Relaxed structures: ZrIrAs

Films of ZrIrAs with (11-20) faces were cut to different thicknesses. Each has the bulk's composition, and bare surfaces. Indices refer to the conventional cell of the ordered crystal (P-6m2). The in-plane lattice was held at the bulk's, and all atoms relaxed.

ZrIrAs (P-6m2), relaxed in PBEsol (GPAW):
{"group": "P-6m2", "cell": {"a": 4.324, "c": 3.018}, "sites": [["As", "1f", "2/3", "1/3", 0.5], ["Ir", "1d", "1/3", "2/3", 0.5], ["Zr", "1a", 0, 0, 0]]}

The (11-20) surface of ZrIrAs (P-6m2), 4.3 Å film, relaxed in r2SCAN (VASP):
6
Lattice="3.0845 0 0 0 7.5111 0 0 0 15.1634" pbc="T T F"
As 1.542 6.112 6.263
Ir 1.542 1.431 6.555
Zr 0 3.723 6.883
Zr 0 7.479 8.281
Ir 1.542 5.186 8.609
As 1.542 2.357 8.901

The (11-20) surface of ZrIrAs (P-6m2), 4.3 Å film, relaxed in PBEsol (GPAW):
6
Lattice="3.0178 0 0 0 7.49 0 0 0 15.1634" pbc="T T F"
As 1.509 6.15 6.273
Ir 1.509 1.381 6.584
Zr 0 3.704 6.812
Zr 0 7.449 8.352
Ir 1.509 5.126 8.58
As 1.509 2.405 8.891

The (11-20) surface of ZrIrAs (P-6m2), 6.5 Å film, relaxed in r2SCAN (VASP):
9
Lattice="3.0845 0 0 0 7.5111 0 0 0 17.3267" pbc="T T F"
As 1.542 6.14 6.263
Ir 1.542 1.175 6.711
Zr 0 3.787 6.709
Zr 0 0.01 8.663
As 1.542 2.6 8.663
Ir 1.542 5.228 8.663
Ir 1.542 1.175 10.615
Zr 0 3.787 10.618
As 1.542 6.14 11.064

The (11-20) surface of ZrIrAs (P-6m2), 6.5 Å film, relaxed in PBEsol (GPAW):
9
Lattice="3.0178 0 0 0 7.49 0 0 0 17.3267" pbc="T T F"
As 1.509 6.147 6.29
Ir 1.509 1.189 6.696
Zr 0 3.769 6.695
As 1.509 2.584 8.663
Ir 1.509 5.177 8.663
Zr 0 7.478 8.663
Ir 1.509 1.189 10.631
Zr 0 3.769 10.631
As 1.509 6.147 11.037

The (11-20) surface of ZrIrAs (P-6m2), 8.7 Å film, relaxed in r2SCAN (VASP):
12
Lattice="3.0845 0 0 0 7.5111 0 0 0 19.4901" pbc="T T F"
As 1.542 6.14 6.32
Ir 1.542 1.2 6.645
Zr 0 3.741 6.702
Zr 0 0.02 8.598
As 1.542 2.575 8.665
Ir 1.542 5.101 8.718
Ir 1.542 1.345 10.772
As 1.542 6.331 10.825
Zr 0 3.776 10.892
Ir 1.542 4.956 12.845
Zr 0 7.497 12.788
As 1.542 2.384 13.17

The (11-20) surface of ZrIrAs (P-6m2), 8.7 Å film, relaxed in PBEsol (GPAW):
12
Lattice="3.0178 0 0 0 7.49 0 0 0 19.4901" pbc="T T F"
As 1.509 6.143 6.347
Ir 1.509 1.204 6.638
Zr 0 3.732 6.69
Zr 0 0.011 8.616
As 1.509 2.561 8.663
Ir 1.509 5.074 8.72
Ir 1.509 1.329 10.771
As 1.509 6.306 10.828
Zr 0 3.756 10.874
Zr 0 7.477 12.8
Ir 1.509 4.949 12.852
As 1.509 2.398 13.143

The (11-20) surface of ZrIrAs (P-6m2), 10.8 Å film, relaxed in r2SCAN (VASP):
15
Lattice="3.0845 0 0 0 7.5111 0 0 0 21.6535" pbc="T T F"
As 1.542 6.131 6.303
Ir 1.542 1.198 6.654
Zr 0 3.721 6.698
Zr 0 7.51 8.602
As 1.542 2.544 8.691
Ir 1.542 5.088 8.686
Ir 1.542 1.303 10.827
Zr 0 3.824 10.827
As 1.542 6.334 10.827
As 1.542 2.544 12.962
Ir 1.542 5.088 12.967
Zr 0 7.51 13.051
Ir 1.542 1.198 15
Zr 0 3.721 14.956
As 1.542 6.131 15.35

The (11-20) surface of ZrIrAs (P-6m2), 10.8 Å film, relaxed in PBEsol (GPAW):
15
Lattice="3.0178 0 0 0 7.49 0 0 0 21.6535" pbc="T T F"
As 1.509 6.134 6.334
Ir 1.509 1.197 6.649
Zr 0 3.705 6.693
Zr 0 7.488 8.626
As 1.509 2.535 8.69
Ir 1.509 5.067 8.691
Ir 1.509 1.298 10.827
Zr 0 3.807 10.827
As 1.509 6.31 10.827
As 1.509 2.535 12.963
Ir 1.509 5.067 12.962
Zr 0 7.488 13.028
Ir 1.509 1.197 15.005
Zr 0 3.705 14.961
As 1.509 6.134 15.32
